Cd2Pb2SSe2Te (Amm2)

This crystal was modelled from Cd4SSe2Te (Amm2; itself made from CdSe by substitution) by replacing 50% of the Cd by Zn in an ordered pattern, then replacing Zn by Pb.

Method
Structure relaxed by PBEsol in our DFT code. Relaxed separately: the hybrid HSE06 (VASP) and the machine-learned potential PET-OMat-S.

Computing times, on virtual CPUs of a shared Intel Xeon server
Method | k-points | One run
PBEsol (our DFT code) | 6×4×4 | 1.9 min on 1 CPU
TM (VASP) | 6×4×4 | not given
HSE12s (VASP) | 3×2×2 | not given
HSE06 (VASP) | 4×2×2 | not given
PET-OMat-S | n/a | under 1 s on 1 CPU
One run is the wall time to compute the 8-atom cell from scratch, at fixed geometry with those k-points, plus any analysis of its bands, orbitals and charges, which differs between methods. Semilocal runs correct the energies, forces and stresses of HSE06 (VASP) for a coarse k-mesh, and a single run's time leaves them out.

A machine-learned potential finds that this structure, once disturbed, distorts and gains at least 51 meV per atom. Spin-orbit coupling is left out of the properties listed below, though the crystal holds Pb and Te. The formation energy's elemental references include the S8 molecule. The HSE06 k-mesh is coarse, which can put its gap about 0.1 eV off.

Properties
Property | PBEsol | HSE06 | PET-OMat-S
Band gap (eV) | 0.65 | 1.26 | n/a
Formation energy (eV/atom) | −0.341 | −0.475 | −0.425
Volume per atom (Å³) | 33.26 | 34.65 | 35.56
Harmonic-mean electron mass (m_e) | 0.523 | n/a | n/a

In PBEsol the gap is indirect; the valence edge is mainly Se p and Te p; the conduction edge is mainly Pb p and Cd s. Local-orbital PBEsol in the program CP2K has no result, as it relaxes the crystal to another structure. r2SCAN in our DFT code has no result, as it relaxes the crystal to another structure.

Stability
At 0 K, PBEsol finds it unstable against strain.

Structure
The crystal is orthorhombic (Amm2). Its primitive cell in JSON:
{"lattice_angstrom": [[4.4531, 0.0, 0.0], [0.0, 4.6659, 6.403], [0.0, -4.6659, 6.403]], "species": ["S", "Se", "Se", "Pb", "Pb", "Cd", "Cd", "Te"], "fractional": [[0.5, 0.8393, 0.8393], [0.0, 0.3596, 0.9198], [0.0, 0.9198, 0.3596], [0.0, 0.9786, 0.9786], [0.0, 0.5342, 0.5342], [0.5, 0.5032, 0.994], [0.5, 0.994, 0.5032], [0.5, 0.3714, 0.3714]]}